Relaxed structures: CdSn2Te3

One point defect at a time was put into CdSn2Te3: Sn-on-Cd antisite; Te-on-Cd antisite; Cd interstitial. The perfect cell has 24 atoms. Its lattice was held, and the atoms relaxed.

CdSn2Te3 (P-3m1), relaxed in PBEsol (SIESTA):
{"group": "P-3m1", "cell": {"a": 4.416, "c": 10.595}, "sites": [["Cd", "1a", 0, 0, 0], ["Sn", "2d", "1/3", "2/3", 0.3273], ["Te", "1b", 0, 0, 0.5], ["Te", "2d", "1/3", "2/3", 0.8486]]}

A neutral Sn-on-Cd antisite in CdSn2Te3 (P-3m1), 24-atom cell, relaxed in r2SCAN (VASP):
{"group": "P-3m1", "cell": {"a": 8.921, "c": 10.767}, "sites": [["Cd", "3e", 0, 0.5, 0], ["Sn", "1a", 0, 0, 0], ["Sn", "2d", "1/3", "2/3", 0.669], ["Sn", "6i", 0.1671, 0.3342, 0.3298], ["Te", "1b", 0, 0, 0.5], ["Te", "2d", "1/3", "2/3", 0.1534], ["Te", "3f", 0, 0.5, 0.5], ["Te", "6i", 0.1694, 0.3388, 0.84]]}

A neutral Sn-on-Cd antisite in CdSn2Te3 (P-3m1), 24-atom cell, relaxed in PBE (VASP):
{"group": "P-3m1", "cell": {"a": 8.978, "c": 10.826}, "sites": [["Cd", "3e", 0, 0.5, 0], ["Sn", "1a", 0, 0, 0], ["Sn", "2d", "1/3", "2/3", 0.6687], ["Sn", "6i", 0.1671, 0.3341, 0.3297], ["Te", "1b", 0, 0, 0.5], ["Te", "2d", "1/3", "2/3", 0.1527], ["Te", "3f", 0, 0.5, 0.5], ["Te", "6i", 0.1694, 0.3387, 0.8398]]}

A neutral Sn-on-Cd antisite in CdSn2Te3 (P-3m1), 24-atom cell, relaxed in PBEsol (SIESTA):
{"group": "P-3m1", "cell": {"a": 8.832, "c": 10.595}, "sites": [["Cd", "3e", 0, 0.5, 0], ["Sn", "1a", 0, 0, 0], ["Sn", "2d", "1/3", "2/3", 0.6683], ["Sn", "6i", 0.1671, 0.3342, 0.3278], ["Te", "1b", 0, 0, 0.5], ["Te", "2d", "1/3", "2/3", 0.1492], ["Te", "3f", 0, 0.5, 0.5], ["Te", "6i", 0.1706, 0.3413, 0.8427]]}

A neutral Te-on-Cd antisite in CdSn2Te3 (P-3m1), 24-atom cell, relaxed in r2SCAN (VASP):
{"group": "P-3m1", "cell": {"a": 8.921, "c": 10.767}, "sites": [["Cd", "3e", 0, 0.5, 0], ["Sn", "2d", "1/3", "2/3", 0.6716], ["Sn", "6i", 0.1672, 0.3343, 0.3295], ["Te", "1a", 0, 0, 0], ["Te", "1b", 0, 0, 0.5], ["Te", "2d", "1/3", "2/3", 0.158], ["Te", "3f", 0, 0.5, 0.5], ["Te", "6i", 0.1726, 0.3452, 0.8369]]}

A neutral Te-on-Cd antisite in CdSn2Te3 (P-3m1), 24-atom cell, relaxed in PBE (VASP):
{"group": "P-3m1", "cell": {"a": 8.978, "c": 10.826}, "sites": [["Cd", "3e", 0, 0.5, 0], ["Sn", "2d", "1/3", "2/3", 0.6705], ["Sn", "6i", 0.1672, 0.3344, 0.3293], ["Te", "1a", 0, 0, 0], ["Te", "1b", 0, 0, 0.5], ["Te", "2d", "1/3", "2/3", 0.1573], ["Te", "3f", 0, 0.5, 0.5], ["Te", "6i", 0.1712, 0.3424, 0.8374]]}

A neutral Te-on-Cd antisite in CdSn2Te3 (P-3m1), 24-atom cell, relaxed in PBEsol (SIESTA):
{"group": "P-3m1", "cell": {"a": 8.832, "c": 10.595}, "sites": [["Cd", "3e", 0, 0.5, 0], ["Sn", "2d", "1/3", "2/3", 0.669], ["Sn", "6i", 0.1669, 0.3337, 0.3271], ["Te", "1a", 0, 0, 0], ["Te", "1b", 0, 0, 0.5], ["Te", "2d", "1/3", "2/3", 0.1534], ["Te", "3f", 0, 0.5, 0.5], ["Te", "6i", 0.1734, 0.3467, 0.8399]]}

A neutral Cd interstitial in CdSn2Te3 (P-3m1), 24-atom cell, relaxed in r2SCAN (VASP):
{"group": "P-3m1", "cell": {"a": 8.921, "c": 10.767}, "sites": [["Cd", "2c", 0, 0, 0.124], ["Cd", "3e", 0, 0.5, 0], ["Sn", "2d", "1/3", "2/3", 0.6585], ["Sn", "6i", 0.1708, 0.3416, 0.3328], ["Te", "1b", 0, 0, 0.5], ["Te", "2d", "1/3", "2/3", 0.1574], ["Te", "3f", 0, 0.5, 0.5], ["Te", "6i", 0.1794, 0.3588, 0.8363]]}

A neutral Cd interstitial in CdSn2Te3 (P-3m1), 24-atom cell, relaxed in PBE (VASP):
{"group": "P-3m1", "cell": {"a": 8.978, "c": 10.826}, "sites": [["Cd", "2c", 0, 0, 0.1259], ["Cd", "3e", 0, 0.5, 0], ["Sn", "2d", "1/3", "2/3", 0.6561], ["Sn", "6i", 0.1705, 0.3411, 0.3322], ["Te", "1b", 0, 0, 0.5], ["Te", "2d", "1/3", "2/3", 0.1567], ["Te", "3f", 0, 0.5, 0.5], ["Te", "6i", 0.1798, 0.3595, 0.836]]}

A neutral Cd interstitial in CdSn2Te3 (P-3m1), 24-atom cell, relaxed in PBEsol (SIESTA):
{"group": "P-3m1", "cell": {"a": 8.832, "c": 10.595}, "sites": [["Cd", "2c", 0, 0, 0.125], ["Cd", "3e", 0, 0.5, 0], ["Sn", "2d", "1/3", "2/3", 0.6564], ["Sn", "6i", 0.1698, 0.3396, 0.3296], ["Te", "1b", 0, 0, 0.5], ["Te", "2d", "1/3", "2/3", 0.1533], ["Te", "3f", 0, 0.5, 0.5], ["Te", "6i", 0.1807, 0.3614, 0.8408]]}
